Relaxed structures: Ba2CaWO6

In Ba2CaWO6, every W atom was replaced by Mo or Te. Each began in the structure of Ba2CaWO6, and the atoms and the lattice relaxed within its symmetry.

Ba2CaTeO6 (I4/m), relaxed in PBE (VASP):
{"group": "I4/m", "cell": {"a": 5.997, "c": 8.513}, "sites": [["Ba", "4d", 0, 0.5, 0.25], ["Ca", "2a", 0, 0, 0], ["O", "4e", 0, 0, 0.2701], ["O", "8h", 0.2069, 0.2524, 0.5], ["Te", "2b", 0, 0, 0.5]]}
